Relaxed structures: Au4AgCuAl2

Shear strain was applied to Au4AgCuAl2 between [11-20] and [1-100]. The strain is the decrease of the right angle between them, in hundredths of a radian. Indices refer to the conventional cell of the ordered crystal (R-3m). On the cubic axes of the simpler crystal in which Cu and Ag aren't told apart, [11-20] is of the type <110> and [1-100] is of the type <211>. Only the atoms relaxed in the strained cells.

Au4AgCuAl2 (R-3m), +2.25% shear strain between [11-20] and [1-100], relaxed in r2SCAN (VASP):
{"group": "P-1", "cell": {"a": 4.426, "b": 4.47, "c": 7.791, "alpha": 73.55, "beta": 73.61, "gamma": 60.97}, "sites": [["Ag", "1h", 0.5, 0.5, 0.5], ["Al", "2i", 0.2492, 0.2522, 0.252], ["Au", "2i", 0.1186, 0.1151, 0.6443], ["Au", "2i", 0.3701, 0.3705, 0.8896], ["Cu", "1a", 0, 0, 0]]}

Au4AgCuAl2 (R-3m), +2.25% shear strain between [11-20] and [1-100], relaxed in PBEsol (VASP):
{"group": "P-1", "cell": {"a": 4.4, "b": 4.444, "c": 7.731, "alpha": 73.52, "beta": 73.58, "gamma": 60.97}, "sites": [["Ag", "1h", 0.5, 0.5, 0.5], ["Al", "2i", 0.2487, 0.252, 0.2536], ["Au", "2i", 0.1191, 0.1155, 0.6432], ["Au", "2i", 0.3702, 0.3705, 0.8893], ["Cu", "1a", 0, 0, 0]]}

Au4AgCuAl2 (R-3m), +4.5% shear strain between [11-20] and [1-100], relaxed in r2SCAN (VASP):
{"group": "P-1", "cell": {"a": 4.383, "b": 4.471, "c": 7.783, "alpha": 73.76, "beta": 73.87, "gamma": 61.95}, "sites": [["Ag", "1h", 0.5, 0.5, 0.5], ["Al", "2i", 0.2488, 0.2553, 0.2521], ["Au", "2i", 0.1189, 0.1116, 0.6443], ["Au", "2i", 0.3701, 0.3707, 0.8896], ["Cu", "1a", 0, 0, 0]]}

Au4AgCuAl2 (R-3m), +4.5% shear strain between [11-20] and [1-100], relaxed in PBEsol (VASP):
{"group": "P-1", "cell": {"a": 4.357, "b": 4.444, "c": 7.723, "alpha": 73.72, "beta": 73.84, "gamma": 61.95}, "sites": [["Ag", "1h", 0.5, 0.5, 0.5], ["Al", "2i", 0.2483, 0.2552, 0.2537], ["Au", "2i", 0.1193, 0.1122, 0.6432], ["Au", "2i", 0.3701, 0.3707, 0.8894], ["Cu", "1a", 0, 0, 0]]}

Au4AgCuAl2 (R-3m), +6.75% shear strain between [11-20] and [1-100], relaxed in r2SCAN (VASP):
{"group": "P-1", "cell": {"a": 4.339, "b": 4.472, "c": 7.775, "alpha": 73.95, "beta": 74.14, "gamma": 62.93}, "sites": [["Ag", "1h", 0.5, 0.5, 0.5], ["Al", "2i", 0.248, 0.2585, 0.2523], ["Au", "2i", 0.1195, 0.1081, 0.6444], ["Au", "2i", 0.3701, 0.371, 0.8896], ["Cu", "1a", 0, 0, 0]]}

Au4AgCuAl2 (R-3m), +6.75% shear strain between [11-20] and [1-100], relaxed in PBEsol (VASP):
{"group": "P-1", "cell": {"a": 4.314, "b": 4.446, "c": 7.715, "alpha": 73.92, "beta": 74.11, "gamma": 62.93}, "sites": [["Ag", "1h", 0.5, 0.5, 0.5], ["Al", "2i", 0.2475, 0.2585, 0.254], ["Au", "2i", 0.1197, 0.1088, 0.6433], ["Au", "2i", 0.3702, 0.371, 0.8894], ["Cu", "1a", 0, 0, 0]]}
